Relaxed structures from a DFT study of Na on B's site in BP (F-43m)

They can include metastable forms and reference structures, such as a clean host or a free molecule. Learned potentials proposed many of the starting structures, and made any amorphous part.

A periodic cell (B26NaP27, charge -2), relaxed in r2SCAN:
54
Lattice="-6.8043 0 6.8043 0 6.8043 6.8043 -6.8043 6.8043 0" pbc="T T T"
B -2.294 0.038 2.3
B -6.759 4.512 2.294
P -3.392 3.412 3.368
P -5.652 5.696 3.361
P -7.913 7.952 3.362
B -2.255 2.274 4.515
B -4.529 4.549 4.515
B -6.793 6.813 4.517
B -9.068 4.54 4.553
P -5.659 3.397 5.639
P -3.383 5.689 5.633
P -10.212 7.949 5.64
P -5.658 7.95 5.643
P -7.919 10.224 5.634
P -7.931 5.677 5.652
B -4.537 2.271 6.786
B -6.79 4.54 6.783
B -2.298 4.502 6.751
B -9.069 6.817 6.783
B -4.524 6.807 6.788
B -6.8 9.083 6.788
Na -7.224 13.246 7.165
P -7.923 3.396 7.904
P -10.212 5.684 7.905
P -5.662 5.672 7.916
P -7.937 7.945 7.916
P -3.375 7.945 7.901
P -10.23 10.182 7.885
P -5.661 10.232 7.899
P -12.409 8.002 7.963
P -8.478 11.924 8.474
B -9.059 4.548 9.039
B -4.53 9.077 9.042
B -4.54 4.536 9.062
B -11.317 6.839 9.063
B -6.794 6.814 9.055
B -13.573 9.095 9.062
B -9.07 9.068 9.062
P -7.93 5.679 10.184
P -10.195 7.926 10.177
P -5.66 7.948 10.187
P -12.489 10.219 10.179
P -7.912 10.199 10.21
P -10.221 12.5 10.218
B -9.074 6.846 11.299
B -4.529 6.797 11.324
B -11.33 9.083 11.318
B -6.807 9.09 11.317
B -13.569 11.341 11.306
P -7.991 8.025 12.351
P -12.415 12.436 12.38
P -10.202 10.213 12.471
B -9.064 9.086 13.551
B -11.331 11.35 13.552

A periodic cell (B26NaP27), relaxed in r2SCAN:
54
Lattice="-6.8043 0 6.8043 0 6.8043 6.8043 -6.8043 6.8043 0" pbc="T T T"
Na -6.823 6.809 0.745
P -3.4 3.405 3.338
P -5.691 5.692 3.324
P -7.916 7.92 3.325
B -2.252 2.258 4.461
B -4.549 4.551 4.461
B -6.803 6.807 4.495
P -5.672 3.43 5.609
P -7.932 5.676 5.634
P -3.427 5.682 5.602
P -10.177 7.934 5.607
P -5.673 7.938 5.633
P -7.93 10.185 5.605
B -2.296 4.514 6.645
B -4.504 2.297 6.653
B -6.793 4.548 6.776
B -9.061 6.814 6.775
B -4.543 6.799 6.774
B -6.812 9.066 6.775
P -7.931 3.408 7.887
P -10.201 5.676 7.887
P -5.673 5.679 7.915
P -7.932 7.936 7.915
P -3.404 7.936 7.887
P -5.674 10.205 7.887
P -10.196 10.218 8.022
P -12.052 8.361 8.171
P -8.371 12.041 8.184
B -9.06 4.548 9.035
B -4.545 9.065 9.035
B -6.778 2.328 9.058
B -4.565 4.572 9.098
B -11.286 6.824 9.059
B -6.802 6.808 9.059
B -2.325 6.786 9.062
B -9.038 9.044 9.099
B -6.827 11.283 9.059
P -7.934 5.675 10.187
P -10.171 7.919 10.236
P -5.671 7.94 10.189
P -12.495 10.246 10.237
P -7.912 10.171 10.241
P -10.243 12.501 10.242
B -6.795 4.563 11.337
B -9.049 6.814 11.333
B -4.558 6.802 11.339
B -11.333 9.081 11.336
B -6.808 9.053 11.339
B -9.077 11.336 11.337
P -7.947 7.952 12.443
P -10.205 10.209 12.476
P -12.468 12.47 12.451
B -9.066 9.07 13.555
B -11.344 11.347 13.555

A periodic cell (B26NaP27, atomic moments summing to 1.1 μB), relaxed in r2SCAN:
54
Lattice="-6.8043 0 6.8043 0 6.8043 6.8043 -6.8043 6.8043 0" pbc="T T T"
Na -6.816 6.813 0.675
P -3.4 3.405 3.354
P -5.676 5.68 3.36
P -7.929 7.933 3.36
B -2.264 2.268 4.494
B -4.537 4.541 4.495
B -6.803 6.807 4.51
P -5.678 3.408 5.62
P -7.938 5.672 5.639
P -3.403 5.683 5.62
P -10.202 7.931 5.62
P -5.668 7.941 5.639
P -7.927 10.206 5.62
B -4.503 2.305 6.703
B -2.298 4.505 6.704
B -6.798 4.54 6.777
B -9.07 6.811 6.777
B -4.534 6.802 6.777
B -6.808 9.074 6.777
P -7.934 3.404 7.894
P -10.206 5.674 7.894
P -5.671 5.676 7.905
P -7.935 7.938 7.906
P -3.399 7.94 7.894
P -10.205 10.209 7.899
P -5.67 10.209 7.894
P -12.076 8.339 8.244
P -8.336 12.073 8.249
B -9.066 4.543 9.038
B -6.803 6.807 9.049
B -4.539 9.071 9.039
B -6.811 2.319 9.078
B -4.545 4.548 9.054
B -11.293 6.795 9.077
B -2.313 6.817 9.078
B -9.061 9.065 9.054
B -6.793 11.295 9.078
P -7.936 5.672 10.175
P -10.173 7.933 10.212
P -5.669 7.941 10.175
P -12.483 10.242 10.212
P -7.927 10.177 10.211
P -10.239 12.485 10.213
B -6.797 4.556 11.325
B -9.052 6.811 11.323
B -4.555 6.803 11.325
B -11.334 9.081 11.331
B -6.807 9.059 11.323
B -9.076 11.337 11.331
P -7.962 7.97 12.395
P -12.452 12.453 12.402
P -10.206 10.209 12.468
B -9.065 9.071 13.562
B -11.345 11.348 13.562

A periodic cell (B26NaP27, charge +2), relaxed in r2SCAN:
54
Lattice="-6.8043 0 6.8043 0 6.8043 6.8043 -6.8043 6.8043 0" pbc="T T T"
Na -6.822 6.829 0.225
B -2.284 0.028 2.265
B -6.782 4.521 2.267
B -4.518 6.777 2.264
P -3.399 3.404 3.377
P -5.676 5.679 3.397
P -7.928 7.932 3.396
B -4.534 0.039 4.51
B -6.774 2.273 4.505
B -2.266 2.274 4.518
B -9.076 4.533 4.545
B -4.533 4.533 4.518
B -6.802 6.806 4.53
B -2.269 6.767 4.506
P -5.674 3.414 5.654
P -7.936 5.672 5.656
P -3.414 5.676 5.653
P -10.19 7.935 5.653
P -5.669 7.94 5.656
P -7.93 10.197 5.654
B -4.519 2.282 6.75
B -6.802 4.542 6.792
B -2.28 4.524 6.75
B -9.065 6.806 6.792
B -4.539 6.806 6.792
B -6.803 9.07 6.793
P -7.93 3.408 7.91
P -10.196 5.673 7.911
P -5.673 5.677 7.917
P -7.931 7.935 7.918
P -3.408 7.938 7.91
P -5.673 10.203 7.911
P -10.205 10.208 7.975
P -12.173 8.23 8.213
P -8.233 12.183 8.212
B -6.82 2.288 9.072
B -9.071 4.533 9.052
B -4.554 4.554 9.072
B -6.802 6.806 9.055
B -9.05 9.059 9.071
B -4.532 9.078 9.053
P -7.937 5.668 10.169
P -5.667 7.944 10.169
P -10.186 7.952 10.218
P -12.474 10.226 10.218
P -7.938 10.194 10.216
P -10.226 12.467 10.219
B -6.829 4.538 11.313
B -11.336 9.082 11.349
P -8.11 8.111 12.251
P -12.317 12.324 12.271
P -10.208 10.212 12.499
B -9.076 9.079 13.598
B -11.338 11.343 13.6

A periodic cell (B26NaP27, charge +4), relaxed in r2SCAN:
54
Lattice="-6.8043 0 6.8043 0 6.8043 6.8043 -6.8043 6.8043 0" pbc="T T T"
B -2.292 2.278 0.06
B -4.528 4.512 0.057
B -2.285 0.043 2.275
B -4.542 2.263 2.29
B -0.055 2.27 2.276
B -6.769 4.52 2.276
B -2.281 4.528 2.291
B -4.539 6.748 2.274
P -3.412 3.395 3.414
P -5.681 5.662 3.424
P -7.946 7.932 3.424
B -4.547 0.021 4.536
B -6.785 2.261 4.538
B -2.281 2.264 4.544
B -4.541 4.528 4.544
B -0.038 4.529 4.536
B -6.814 6.797 4.538
B -2.276 6.771 4.536
B -4.553 9.057 4.528
P -5.692 3.416 5.675
P -7.941 5.669 5.666
P -3.43 5.679 5.676
P -10.197 7.916 5.676
P -5.684 7.925 5.665
P -7.933 10.18 5.677
B -4.553 2.254 6.762
B -6.821 4.536 6.804
B -2.272 4.535 6.763
B -9.074 6.79 6.803
B -4.552 6.805 6.803
B -6.805 9.057 6.803
P -7.948 3.427 7.939
P -10.184 5.663 7.935
P -5.687 5.67 7.918
P -7.94 7.923 7.918
P -3.442 7.931 7.936
P -10.216 10.198 7.941
P -5.68 10.168 7.937
P -12.272 8.148 8.18
P -8.166 12.249 8.184
B -4.552 4.535 9.046
B -9.074 9.058 9.046
B -6.813 6.797 9.056
P -7.93 5.681 10.186
P -5.697 7.914 10.186
P -10.224 7.963 10.179
P -12.453 10.193 10.182
P -7.976 10.203 10.183
P -10.208 12.433 10.18
B -9.072 11.339 11.333
P -8.274 8.261 12.189
P -12.152 12.132 12.18
P -10.214 10.198 12.426
Na -6.814 6.783 13.4

A periodic cell (B26NaP27, charge -1, atomic moments summing to 0.6 μB), relaxed in r2SCAN:
54
Lattice="-6.8043 0 6.8043 0 6.8043 6.8043 -6.8043 6.8043 0" pbc="T T T"
Na -6.926 6.698 0.69
P -5.671 5.687 3.346
P -7.923 7.938 3.346
P -3.395 3.41 3.351
B -2.255 2.271 4.489
B -4.535 4.551 4.488
B -6.798 6.811 4.503
P -5.666 3.415 5.623
P -7.933 5.677 5.637
P -3.397 5.692 5.608
P -10.195 7.944 5.622
P -5.663 7.946 5.633
P -7.917 10.213 5.609
B -4.49 2.318 6.713
B -2.281 4.522 6.675
B -6.791 4.547 6.777
B -9.063 6.819 6.777
B -4.53 6.806 6.775
B -6.804 9.079 6.775
P -7.932 3.406 7.889
P -10.204 5.676 7.89
P -5.665 5.679 7.909
P -7.93 7.945 7.91
P -3.392 7.943 7.895
P -10.178 10.236 7.916
P -5.667 10.216 7.894
P -12.149 8.267 8.133
P -8.426 11.985 8.319
B -9.058 4.55 9.035
B -4.538 9.072 9.041
B -6.794 2.319 9.067
B -4.545 4.554 9.065
B -11.293 6.813 9.067
B -6.796 6.813 9.052
B -2.319 6.816 9.089
B -9.055 9.065 9.066
B -6.795 11.29 9.085
P -7.928 5.68 10.181
P -10.177 7.927 10.203
P -5.667 7.943 10.19
P -12.488 10.238 10.202
P -7.908 10.175 10.226
P -10.241 12.505 10.229
B -6.775 4.558 11.32
B -9.052 6.833 11.317
B -4.549 6.797 11.34
B -11.331 9.084 11.32
B -6.812 9.063 11.34
B -9.072 11.341 11.335
P -7.952 7.961 12.43
P -12.459 12.464 12.436
P -10.202 10.213 12.464
B -9.067 9.077 13.55
B -11.339 11.346 13.551

A periodic cell (B26NaP27, charge +1, atomic moments summing to 0.6 μB), relaxed in r2SCAN:
54
Lattice="-6.8043 0 6.8043 0 6.8043 6.8043 -6.8043 6.8043 0" pbc="T T T"
Na -6.821 6.823 0.699
P -3.4 3.405 3.351
P -5.688 5.692 3.351
P -7.917 7.922 3.351
B -2.257 2.262 4.478
B -4.544 4.547 4.478
B -6.803 6.807 4.512
P -5.671 3.428 5.624
P -7.933 5.676 5.647
P -3.425 5.679 5.622
P -10.181 7.936 5.622
P -5.672 7.939 5.646
P -7.934 10.186 5.624
B -4.502 2.3 6.682
B -2.298 4.51 6.681
B -6.794 4.546 6.783
B -9.063 6.813 6.784
B -4.541 6.801 6.783
B -6.811 9.068 6.783
P -7.926 3.408 7.898
P -10.202 5.68 7.898
P -5.673 5.679 7.918
P -7.932 7.936 7.919
P -3.403 7.933 7.898
P -5.678 10.206 7.899
P -10.204 10.21 8.02
P -12.067 8.346 8.2
P -8.343 12.068 8.201
B -9.068 4.541 9.038
B -4.537 9.072 9.038
B -6.785 2.322 9.07
B -4.565 4.569 9.098
B -11.291 6.818 9.069
B -6.802 6.807 9.059
B -2.315 6.794 9.071
B -9.041 9.045 9.098
B -6.819 11.292 9.069
P -7.94 5.668 10.175
P -10.171 7.932 10.242
P -5.665 7.945 10.176
P -12.485 10.246 10.244
P -7.925 10.174 10.242
P -10.241 12.487 10.245
B -6.817 4.562 11.335
B -9.05 6.79 11.331
B -4.558 6.823 11.335
B -11.332 9.084 11.349
B -6.787 9.055 11.332
B -9.078 11.335 11.349
P -7.958 7.965 12.389
P -12.461 12.462 12.401
P -10.205 10.211 12.49
B -9.056 9.061 13.576
B -11.355 11.358 13.576

A periodic cell (B26NaP27, charge +3, atomic moments summing to 0.6 μB), relaxed in r2SCAN:
54
Lattice="-6.8043 0 6.8043 0 6.8043 6.8043 -6.8043 6.8043 0" pbc="T T T"
B -2.276 2.284 0.031
B -4.513 4.521 0.026
B -2.271 0.045 2.265
B -4.529 2.275 2.265
B -0.033 2.279 2.266
B -6.765 4.53 2.266
B -4.524 6.768 2.265
P -3.399 3.405 3.394
P -5.669 5.675 3.408
P -7.931 7.939 3.41
B -4.524 0.044 4.512
B -6.766 2.278 4.514
B -2.266 2.276 4.53
B -9.064 4.536 4.535
B -4.529 4.536 4.53
B -0.029 4.531 4.51
B -6.799 6.807 4.53
B -2.269 6.767 4.514
P -5.673 3.42 5.664
P -7.93 5.675 5.657
P -3.412 5.679 5.664
P -10.186 7.934 5.664
P -5.668 7.938 5.657
P -7.925 10.195 5.664
B -4.53 2.273 6.76
B -6.803 4.545 6.795
B -2.265 4.537 6.76
B -9.061 6.803 6.794
B -4.537 6.81 6.794
B -6.795 9.069 6.794
P -7.93 3.425 7.923
P -10.183 5.676 7.92
P -5.67 5.678 7.916
P -7.928 7.935 7.915
P -3.417 7.939 7.922
P -5.669 10.192 7.921
P -10.201 10.208 7.953
P -12.247 8.167 8.174
P -8.162 12.255 8.176
B -9.072 4.536 9.07
B -4.543 4.548 9.053
B -6.799 6.807 9.052
B -9.054 9.065 9.055
P -7.926 5.679 10.172
P -5.673 7.936 10.173
P -10.197 7.959 10.193
P -12.456 10.209 10.191
P -7.943 10.206 10.193
P -10.203 12.456 10.193
B -11.335 9.074 11.339
P -8.216 8.223 12.193
P -12.164 12.174 12.166
P -10.197 10.205 12.475
Na -6.775 6.779 13.464

A periodic cell (B26NaP27, charge +2), relaxed in r2SCAN:
54
Lattice="-6.8043 0 6.8043 0 6.8043 6.8043 -6.8043 6.8043 0" pbc="T T T"
Na -0.443 0.501 0.349
B -6.763 4.501 2.285
B -2.272 4.506 2.261
B -4.516 6.728 2.291
B -6.803 9.089 2.293
P -3.404 3.378 3.391
P -5.678 5.654 3.429
P -7.936 7.916 3.4
B -4.538 4.502 4.54
B -2.291 6.72 4.505
B -6.812 6.793 4.541
B -9.077 9.053 4.528
B -0.022 4.56 4.564
B -4.566 9.096 4.557
P -5.686 3.387 5.676
P -7.95 5.665 5.668
P -3.425 5.652 5.674
P -10.203 7.915 5.661
P -5.685 7.931 5.668
P -7.943 10.178 5.662
B -4.515 2.261 6.77
B -6.813 4.53 6.798
B -2.285 4.498 6.767
B -9.08 6.793 6.809
B -4.554 6.794 6.798
B -6.814 9.059 6.808
B -4.602 11.385 6.816
P -7.937 3.391 7.913
P -10.2 5.649 7.93
P -5.687 5.667 7.927
P -7.942 7.922 7.925
P -3.417 7.92 7.912
P -5.674 10.184 7.931
P -10.223 10.206 7.983
P -12.133 8.173 8.244
P -8.17 12.154 8.194
B -4.569 4.549 9.089
B -6.818 6.795 9.067
B -2.295 6.795 9.084
B -9.064 9.056 9.066
B -4.535 9.055 9.066
P -7.941 5.644 10.179
P -5.673 7.921 10.181
P -10.208 7.98 10.228
P -12.504 10.248 10.248
P -7.976 10.203 10.217
P -10.264 12.478 10.243
B -6.774 9.069 11.303
B -4.582 6.813 11.366
B -9.108 11.35 11.356
P -8.292 8.247 12.07
P -10.28 10.264 12.501
P -12.523 12.496 12.486
B -9.135 9.11 13.58

A periodic cell (B26NaP27, charge +2, atomic moments summing to 1.1 μB), relaxed in r2SCAN:
54
Lattice="-6.8043 0 6.8043 0 6.8043 6.8043 -6.8043 6.8043 0" pbc="T T T"
B -4.575 4.554 0.029
Na -0.437 0.452 0.297
B -0.001 2.287 2.287
B -6.784 4.5 2.291
B -2.275 4.517 2.268
B -4.517 6.758 2.293
P -3.408 3.386 3.395
P -5.685 5.665 3.406
P -7.931 7.913 3.397
B -6.772 2.281 4.511
B -4.546 4.521 4.529
B -2.303 6.74 4.513
B -6.812 6.792 4.54
B -9.075 9.054 4.521
B -4.57 0.017 4.562
B -9.098 4.542 4.557
B -0.038 4.548 4.564
B -4.563 9.082 4.559
P -5.681 3.408 5.673
P -7.949 5.669 5.671
P -3.433 5.657 5.672
P -10.195 7.924 5.663
P -5.69 7.929 5.672
P -7.948 10.175 5.664
B -4.522 2.268 6.751
B -6.813 4.537 6.804
B -2.295 4.498 6.753
B -9.079 6.797 6.813
B -4.557 6.794 6.804
B -6.818 9.06 6.814
B -2.326 9.11 6.798
P -7.939 3.402 7.92
P -10.204 5.66 7.937
P -5.687 5.668 7.938
P -7.949 7.929 7.939
P -3.423 7.922 7.92
P -5.683 10.185 7.938
P -10.221 10.2 7.993
P -12.164 8.178 8.186
P -8.186 12.162 8.165
B -4.568 4.549 9.096
B -6.819 6.798 9.075
B -2.304 6.792 9.088
B -9.07 9.054 9.092
B -4.54 9.059 9.073
P -7.946 5.657 10.193
P -10.222 7.939 10.229
P -5.681 7.926 10.194
P -12.494 10.233 10.245
P -7.949 10.207 10.225
P -10.247 12.474 10.242
P -8.296 8.268 12.084
P -12.441 12.418 12.44
P -10.264 10.246 12.494

A periodic cell (B26NaP27, charge +1, atomic moments summing to 0.6 μB), relaxed in r2SCAN:
54
Lattice="-6.8043 0 6.8043 0 6.8043 6.8043 -6.8043 6.8043 0" pbc="T T T"
Na -6.58 6.58 0.646
P -3.409 3.412 3.354
P -5.693 5.695 3.361
P -7.925 7.928 3.355
B -2.264 2.269 4.481
B -4.548 4.551 4.484
B -6.809 6.813 4.514
P -5.677 3.428 5.627
P -7.937 5.678 5.646
P -3.425 5.683 5.626
P -10.187 7.941 5.625
P -5.673 7.94 5.647
P -7.939 10.19 5.628
B -4.511 2.304 6.693
B -2.3 4.519 6.693
B -6.801 4.548 6.784
B -9.069 6.815 6.781
B -4.544 6.804 6.786
B -6.813 9.07 6.782
P -7.937 3.411 7.899
P -10.209 5.687 7.897
P -5.677 5.68 7.916
P -7.938 7.938 7.917
P -3.407 7.942 7.899
P -5.686 10.21 7.898
P -10.205 10.208 8.005
P -12.11 8.344 8.195
P -8.338 12.113 8.197
B -9.077 4.546 9.037
B -4.544 9.079 9.039
B -6.808 2.316 9.063
B -4.564 4.565 9.086
B -11.293 6.83 9.08
B -6.806 6.809 9.056
B -2.31 6.817 9.063
B -9.046 9.048 9.097
B -6.832 11.293 9.08
P -7.948 5.675 10.172
P -5.673 7.951 10.174
P -12.484 10.231 10.226
P -7.924 10.163 10.25
P -10.227 12.482 10.225
P -10.163 7.928 10.251
B -6.831 4.542 11.307
B -4.54 6.834 11.307
B -11.331 9.08 11.346
B -9.076 11.332 11.346
B -9.038 6.799 11.35
B -6.798 9.041 11.351
P -12.384 12.383 12.294
P -7.906 7.912 12.463
P -10.192 10.194 12.487
B -9.046 9.05 13.576
B -11.343 11.345 13.567

A periodic cell (B26NaP27, charge +1, atomic moments summing to 0.5 μB), relaxed in r2SCAN:
54
Lattice="-6.8043 0 6.8043 0 6.8043 6.8043 -6.8043 6.8043 0" pbc="T T T"
Na -6.368 6.3 0.292
B -0.043 2.278 2.247
P -3.415 3.406 3.354
P -5.691 5.675 3.36
P -7.949 7.928 3.37
B -4.524 0.065 4.476
B -2.276 2.276 4.497
B -4.551 4.537 4.492
B -6.816 6.799 4.503
P -5.686 3.406 5.623
P -7.94 5.661 5.633
P -3.42 5.676 5.622
P -10.199 7.943 5.637
P -5.676 7.925 5.633
P -7.943 10.199 5.637
B -4.535 2.291 6.725
B -2.298 4.529 6.726
B -6.811 4.529 6.775
B -9.073 6.799 6.768
B -4.546 6.794 6.777
B -6.813 9.059 6.767
P -7.948 3.39 7.889
P -10.208 5.667 7.885
P -5.681 5.664 7.898
P -7.942 7.928 7.901
P -3.413 7.937 7.891
P -10.211 10.197 7.95
P -5.688 10.2 7.882
P -12.25 8.223 8.133
P -8.273 12.226 8.171
B -9.08 4.53 9.03
B -4.568 4.533 9.049
B -6.809 6.795 9.038
B -4.548 9.077 9.028
B -11.319 6.804 9.059
B -2.308 6.838 9.06
B -9.064 9.045 9.062
B -6.831 11.302 9.066
P -7.953 5.669 10.16
P -10.176 7.909 10.213
P -5.686 7.948 10.155
P -12.493 10.183 10.183
P -7.928 10.154 10.214
P -10.23 12.445 10.204
B -6.845 4.508 11.268
B -9.049 6.797 11.329
B -6.813 9.036 11.333
B -11.333 9.051 11.32
B -9.066 11.309 11.328
P -12.131 12.142 12.041
P -7.892 7.879 12.464
P -10.16 10.139 12.465
B -9.029 9.011 13.562
B -11.294 11.285 13.551

A periodic cell (B26NaP27, charge -1, atomic moments summing to 0.6 μB), relaxed in r2SCAN:
54
Lattice="-6.8043 0 6.8043 0 6.8043 6.8043 -6.8043 6.8043 0" pbc="T T T"
B -6.749 4.489 2.296
B -4.539 6.778 2.264
P -3.382 3.383 3.385
P -5.65 5.649 3.384
P -7.917 7.918 3.39
B -6.732 2.281 4.507
B -9.062 4.537 4.544
B -4.513 4.515 4.536
B -6.787 6.78 4.531
B -2.295 6.76 4.482
B -9.058 9.049 4.534
B -4.538 9.057 4.531
P -5.637 3.378 5.671
P -3.377 5.649 5.664
P -7.926 5.658 5.663
P -10.201 7.913 5.659
P -5.659 7.921 5.655
P -7.913 10.186 5.654
Na -0.592 7.083 6.669
B -6.787 4.518 6.797
B -9.065 6.787 6.804
B -4.524 6.782 6.798
B -11.315 9.051 6.807
B -6.791 9.052 6.805
B -9.066 11.291 6.794
P -7.921 3.379 7.921
P -5.655 5.649 7.932
P -10.215 5.655 7.919
P -7.927 7.918 7.927
P -3.379 7.916 7.916
P -10.196 10.171 7.932
P -5.652 10.195 7.919
P -12.385 7.99 8.008
P -8.099 12.213 8.168
B -9.06 4.523 9.053
B -6.791 6.789 9.07
B -9.055 9.043 9.071
B -4.519 9.048 9.06
B -13.582 9.066 9.079
B -11.329 11.319 9.077
B -9.081 13.585 9.1
P -7.922 5.644 10.193
P -10.224 7.889 10.179
P -5.644 7.913 10.198
P -12.484 10.192 10.202
P -7.902 10.181 10.219
P -10.216 12.473 10.22
B -13.572 11.315 11.326
B -11.333 13.568 11.344
P -8.414 8.435 11.933
P -12.459 12.44 12.429
P -10.234 10.227 12.481
B -9.108 9.112 13.603
B -11.36 11.349 13.579

A periodic cell (B26NaP27, charge -2), relaxed in r2SCAN:
54
Lattice="-6.8043 0 6.8043 0 6.8043 6.8043 -6.8043 6.8043 0" pbc="T T T"
Na -6.938 6.688 0.695
B -2.311 0.031 2.293
B -6.772 4.494 2.291
P -3.393 3.412 3.358
P -5.658 5.683 3.355
P -7.927 7.95 3.354
B -2.256 2.276 4.502
B -4.528 4.549 4.503
B -6.796 6.813 4.506
P -5.67 3.401 5.615
P -7.935 5.675 5.637
P -3.38 5.691 5.617
P -10.21 7.942 5.615
P -5.659 7.95 5.635
P -7.916 10.228 5.617
B -4.496 2.318 6.71
B -2.276 4.522 6.707
B -6.79 4.542 6.773
B -9.069 6.82 6.773
B -4.526 6.805 6.775
B -6.804 9.082 6.776
P -10.203 10.212 7.842
P -7.931 3.403 7.891
P -10.206 5.678 7.895
P -5.662 5.675 7.908
P -7.936 7.947 7.908
P -3.388 7.946 7.897
P -5.663 10.221 7.895
P -12.154 8.261 8.161
P -8.434 11.974 8.377
B -4.537 4.535 9.041
B -9.056 4.552 9.038
B -6.797 6.813 9.047
B -9.073 9.073 9.042
B -4.537 9.074 9.042
B -6.802 2.324 9.076
B -11.285 6.807 9.08
P -7.926 5.683 10.187
P -10.173 7.921 10.192
P -5.669 7.942 10.187
P -12.494 10.239 10.188
P -7.92 10.184 10.2
P -10.234 12.495 10.205
B -9.052 6.849 11.323
B -11.332 9.083 11.312
B -6.826 9.07 11.329
B -9.072 11.341 11.332
B -13.566 11.359 11.324
B -11.35 13.587 11.331
P -7.945 7.964 12.433
P -12.458 12.47 12.44
P -10.204 10.211 12.456
B -9.068 9.082 13.547
B -11.333 11.346 13.548

A periodic cell (B26NaP27, charge +1, atomic moments summing to 0.5 μB), relaxed in r2SCAN:
54
Lattice="-6.8043 0 6.8043 0 6.8043 6.8043 -6.8043 6.8043 0" pbc="T T T"
Na -0.453 0.482 0.365
B -6.781 4.506 2.281
B -2.274 4.514 2.258
B -4.514 6.754 2.288
P -3.407 3.382 3.388
P -5.679 5.663 3.401
P -7.932 7.913 3.392
B -4.547 4.512 4.529
B -2.298 6.726 4.508
B -6.809 6.79 4.537
B -9.074 9.052 4.523
B -4.559 9.083 4.56
B -6.812 11.361 4.567
P -5.681 3.391 5.669
P -3.426 5.647 5.668
P -7.948 5.665 5.668
P -10.205 7.915 5.655
P -5.686 7.929 5.67
P -7.941 10.183 5.655
B -4.523 2.258 6.758
B -6.81 4.53 6.801
B -2.289 4.493 6.757
B -9.079 6.797 6.809
B -4.552 6.789 6.801
B -6.817 9.062 6.809
B -2.33 9.108 6.78
B -4.596 11.383 6.792
P -7.937 3.391 7.916
P -10.213 5.655 7.924
P -5.685 5.664 7.936
P -7.944 7.926 7.934
P -3.417 7.921 7.918
P -5.678 10.2 7.923
P -10.219 10.196 7.989
P -12.15 8.18 8.207
P -8.191 12.16 8.171
B -4.564 4.546 9.097
B -6.818 6.795 9.075
B -13.597 9.097 9.103
B -9.058 9.054 9.087
B -4.544 9.059 9.063
B -9.114 13.587 9.096
P -7.941 5.642 10.192
P -10.204 7.946 10.237
P -5.672 7.922 10.194
P -7.939 10.208 10.219
P -12.501 10.243 10.254
P -10.257 12.484 10.251
B -6.781 9.081 11.303
B -4.578 6.793 11.366
B -9.096 11.343 11.356
P -8.279 8.236 12.094
P -10.268 10.254 12.498
P -12.542 12.52 12.504

A periodic cell (B26NaP27, charge +3, atomic moments summing to 0.6 μB), relaxed in r2SCAN:
54
Lattice="-6.8043 0 6.8043 0 6.8043 6.8043 -6.8043 6.8043 0" pbc="T T T"
B -4.586 4.564 0.045
Na -0.436 0.471 0.326
B -0.006 2.282 2.288
B -6.763 4.497 2.296
B -2.273 4.506 2.267
B -4.512 6.731 2.298
P -3.405 3.381 3.398
P -5.681 5.657 3.431
P -7.932 7.915 3.401
B -6.768 2.261 4.511
B -4.539 4.509 4.54
B -2.285 6.729 4.515
B -6.813 6.795 4.542
B -9.075 9.053 4.527
B -4.579 0.027 4.564
B -9.109 4.552 4.558
B -0.048 4.557 4.566
B -4.572 9.097 4.561
P -5.689 3.401 5.677
P -7.948 5.67 5.672
P -3.432 5.662 5.676
P -10.195 7.922 5.664
P -5.69 7.93 5.671
P -7.946 10.174 5.665
B -4.518 2.266 6.763
B -6.817 4.535 6.801
B -2.289 4.501 6.76
B -9.081 6.795 6.81
B -4.556 6.798 6.8
B -6.816 9.06 6.811
B -2.325 9.108 6.784
P -7.938 3.397 7.913
P -10.191 5.654 7.938
P -5.692 5.672 7.925
P -7.946 7.925 7.928
P -3.421 7.92 7.912
P -5.678 10.173 7.94
P -10.229 10.211 7.98
P -12.137 8.179 8.234
P -8.182 12.145 8.2
B -4.573 4.555 9.085
B -6.82 6.798 9.065
B -2.295 6.8 9.082
B -9.074 9.061 9.064
B -4.531 9.056 9.072
P -7.944 5.654 10.177
P -5.68 7.922 10.178
P -10.222 7.991 10.219
P -12.494 10.243 10.239
P -7.994 10.205 10.217
P -10.255 12.469 10.234
P -8.297 8.26 12.068
P -12.434 12.409 12.427
P -10.276 10.259 12.492
